Computed properties of SrIr (Pnma)

SrIr was derived from BaIr (R-3m) by relaxing it anew from a structure of space group Pnma, then replacing Ba by Sr.

r2SCAN: meta-GGA DFT (VASP), gave the structure
PBEsol: plane-wave DFT (VASP), relaxed for itself
PET-OMat-S: machine-learned potential, relaxed for itself
BEEF-vdW: plane-wave DFT (VASP), relaxed for itself

Computing times, on virtual CPUs of a shared Intel Xeon server
Method | k-points | One run
r2SCAN (VASP) | 4×9×7 | 1.9 min on 8 CPUs
PBEsol (VASP) | 4×9×7 | 2.1 min on 4 CPUs
BEEF-vdW (VASP) | 4×9×7 | 2.2 min on 8 CPUs
LAK (VASP) | 4×9×7 | 5.3 min on 4 CPUs
PET-OMat-S | n/a | under 1 s on 1 CPU
One run is the wall time to compute the 8-atom cell from scratch, at fixed geometry with those k-points, plus any analysis of its bands, orbitals and charges, which differs between methods.

BEEF-vdW is a GGA with nonlocal correlation for dispersion forces, fitted with surface chemistry in mind. The density of states is a broadened average over interpolated bands, and can be 20% or more from the value at the Fermi level itself.

The crystal is orthorhombic (Pnma). Its primitive cell in POSCAR format:
SrIr
1.0
8.6567 0 0
0 4.5413 0
0 0 5.6776
Sr Ir
4 4
Direct
0.1779 0.25 0.077
0.8221 0.75 0.923
0.3221 0.75 0.577
0.6779 0.25 0.423
0.0207 0.25 0.5602
0.9793 0.75 0.4398
0.4793 0.75 0.0602
0.5207 0.25 0.9398

At 0 K, PET-OMat-S finds no imaginary vibration in a supercell of 64 atoms.

Property | r2SCAN | PBEsol | PET-OMat-S | BEEF-vdW
Formation energy (eV/atom) | −0.344 | −0.169 | −0.263 | −0.290
Volume per atom (Å³) | 27.90 | 27.09 | 28.44 | 28.69
Bulk modulus (GPa) | n/a | n/a | 57 | n/a
Density of states within 0.4 eV of E_F (states/eV per atom) | 0.50 | 0.57 | n/a | 0.61

It has no band gap in r2SCAN, and the states at the Fermi level are mainly Ir d and Ir p.